Crystal record: Sc3SiSe2 (C2/c)

The starting structure is a calculated one from the Alexandria database (agm005642507).

We optimised the atoms and lattice with plane-wave r2SCAN in our DFT code, keeping the symmetry. We then ran the hybrid HSE06 (our DFT code) on the result. For comparison we relaxed it with PBEsol (our DFT code).

Computing times, on virtual CPUs of a shared AMD EPYC server
Method | k-points | One run
r2SCAN (our DFT code) | 6×6×5 | 1.8 min on 1 CPU
r2SCAN (VASP) | 6×6×5 | not given
PBEsol (our DFT code) | 6×6×5 | 63 s on 1 CPU
r2SCAN+SOC (our DFT code) | 6×6×5 | 82 s on 4 CPUs
TM (VASP) | 6×6×5 | not given
HSE06 (our DFT code) | 6×6×5 | 92 s on 8 CPUs
One run is the wall time to compute the 12-atom cell from scratch, at fixed geometry with those k-points, plus any analysis of its bands, orbitals and charges, which differs between methods.

HSE06 tends to make a metal's bands too wide and its moments too large, so a GGA is often nearer to measurement. The density of states is a broadened average over interpolated bands, and can be 20% or more from the value at the Fermi level itself.

The crystal is monoclinic (C2/c). Its primitive cell in fractional coordinates:
a, b, c = 6.704, 6.704, 6.685 Å; α, β, γ = 99.77°, 99.77°, 119.59°
Si 0.0867 0.9133 0.75
Si 0.9133 0.0867 0.25
Sc 0 0.5 0.5
Sc 0.5 0 0
Sc 0.1552 0.3107 0.9994
Sc 0.8448 0.6893 0.0006
Sc 0.6893 0.8448 0.5006
Sc 0.3107 0.1552 0.4994
Se 0.7462 0.2538 0.75
Se 0.2538 0.7462 0.25
Se 0.4174 0.5826 0.75
Se 0.5826 0.4174 0.25

Formation energy (eV/atom): r2SCAN gives −1.565, PBEsol gives −1.432
Volume per atom (Å³): r2SCAN gives 20.49, PBEsol gives 19.72
Bulk modulus (GPa): PBEsol gives 87
Density of states within 0.4 eV of E_F (states/eV per atom): r2SCAN gives 0.33, HSE06 gives 0.27, PBEsol gives 0.33
Shear modulus (GPa): PBEsol gives 56
Debye temperature from elasticity (K): PBEsol gives 431

It has no band gap in r2SCAN, and the states at the Fermi level are mainly Sc d. It has none in HSE06 either. LDA in the program GPAW has no result, as it didn't converge within the allowed steps.

At 0 K, PBEsol finds no imaginary vibration at the zone centre.